Relaxed structures: WMoCuAl5

One point defect at a time was put into WMoCuAl5: Cu-on-Al antisite (next to 8 Al and 4 W); Cu vacancy; Cu-on-Mo antisite. The perfect cell has 32 atoms. Its lattice was held, and the atoms relaxed.

WMoCuAl5 (P4/mmm), relaxed in PBE (VASP):
{"group": "P4/mmm", "cell": {"a": 3.787, "c": 8.245}, "sites": [["Al", "1c", 0.5, 0.5, 0], ["Al", "4i", 0, 0.5, 0.2613], ["Cu", "1b", 0, 0, 0.5], ["Mo", "1d", 0.5, 0.5, 0.5], ["W", "1a", 0, 0, 0]]}

A neutral Cu-on-Al antisite (next to 8 Al and 4 W) in WMoCuAl5 (P4/mmm), 32-atom cell, relaxed in PBE (VASP):
{"group": "I4/mmm", "cell": {"a": 7.573, "c": 16.489}, "sites": [["Al", "2a", 0, 0, 0], ["Al", "4c", 0, 0.5, 0], ["Al", "16n", 0, 0.2479, 0.3726], ["Al", "16n", 0, 0.2504, 0.1305], ["Cu", "2b", 0, 0, 0.5], ["Cu", "8f", 0.25, 0.25, 0.25], ["Mo", "4d", 0, 0.5, 0.25], ["Mo", "4e", 0, 0, 0.2511], ["W", "8h", 0.2466, 0.2466, 0]]}

A neutral Cu vacancy in WMoCuAl5 (P4/mmm), 32-atom cell, relaxed in PBE (VASP):
{"group": "I4/mmm", "cell": {"a": 7.573, "c": 16.489}, "sites": [["Al", "8f", 0.25, 0.25, 0.25], ["Al", "16n", 0, 0.2483, 0.1182], ["Al", "16n", 0, 0.2506, 0.3809], ["Cu", "2b", 0, 0, 0.5], ["Cu", "4c", 0, 0.5, 0], ["Mo", "8h", 0.249, 0.249, 0], ["W", "4d", 0, 0.5, 0.25], ["W", "4e", 0, 0, 0.2495]]}

A neutral Cu-on-Mo antisite in WMoCuAl5 (P4/mmm), 32-atom cell, relaxed in PBE (VASP):
{"group": "I4/mmm", "cell": {"a": 7.573, "c": 16.489}, "sites": [["Al", "4d", 0, 0.5, 0.25], ["Al", "4e", 0, 0, 0.2538], ["Al", "16n", 0, 0.25, 0.1184], ["Al", "16n", 0, 0.2527, 0.3803], ["Cu", "2b", 0, 0, 0.5], ["Cu", "8h", 0.2413, 0.2413, 0.5], ["Mo", "2a", 0, 0, 0], ["Mo", "4c", 0, 0.5, 0], ["W", "8f", 0.25, 0.25, 0.25]]}
